CaPb2Hf3O9 (Cmmm)

CaPb2Hf3O9 was built from SrPb2Hf3O9 (Cmmm; itself made from PbHfO3 by substitution) by replacing Sr by Ca.

How was it computed?
HSE06: hybrid DFT (VASP), gave the structure
r2SCAN: meta-GGA DFT (VASP), relaxed for itself
MACE-MPA-0: machine-learned potential, relaxed for itself
SOGGA11-X: hybrid DFT (VASP), at the HSE06 geometry

Computing times, on virtual CPUs of a shared Intel Xeon server
Method | k-points | One run
HSE06 (VASP) | 2×2×3 | 8.7 min on 16 CPUs
r2SCAN (VASP) | 4×4×6 | 3.8 min on 6 CPUs
SOGGA11-X (VASP) | 3×3×3 | 17 min on 16 CPUs
MACE-MPA-0 | n/a | under 1 s on 1 CPU
One run is the wall time to compute the 15-atom cell from scratch, at fixed geometry with those k-points, plus any analysis of its bands, orbitals and charges, which differs between methods. Semilocal runs correct the energies, forces and stresses of HSE06 (VASP) for a coarse k-mesh, and a single run's time leaves them out.

A machine-learned potential finds that this structure, once disturbed, distorts and gains at least 46 meV per atom. The SOGGA11-X k-mesh misses a band edge, which was reached by a step of 0.18 eV along the r2SCAN bands. Spin-orbit coupling is left out of the properties listed below, though the crystal holds Pb. SOGGA11-X is a global hybrid GGA of the Minnesota family, with many parameters that were fitted to molecules. SOGGA11-X typically makes a semiconductor's gap 1.6 eV too wide. The HSE06 k-mesh is coarse, which can put its gap about 0.1 eV off.

What does the calculation predict?
Property | HSE06 | r2SCAN | MACE-MPA-0 | SOGGA11-X
Band gap (eV) | 4.28 | 3.49 | n/a | 6.25
Formation energy (eV/atom) | −2.893 | −3.083 | −2.941 | n/a
Volume per atom (Å³) | 13.76 | 13.79 | 14.17 | n/a
Harmonic-mean electron mass (m_e) | n/a | 0.582 | n/a | n/a

What is known of its stability?
At 0 K, MACE-MPA-0 finds it unstable, with imaginary vibration at the zone centre (down to 147i cm⁻¹).

Where are the atoms?
The crystal is orthorhombic, Cmmm (No. 65), with a = 5.804 Å, b = 17.387 Å, c = 4.091 Å. Its sites are O 4i (0, 0.1542, 0), 8q (0.250, 0.0821, 1/2), 4f (1/4, 1/4, 1/2), 2b (0, 1/2, 0); Ca 2a (0, 0, 0); Hf 4j (0, 0.1669, 1/2), 2c (0, 1/2, 1/2); Pb 4i (0, 0.3422, 0). Hf has 6 O at 2.04 to 2.07 Å.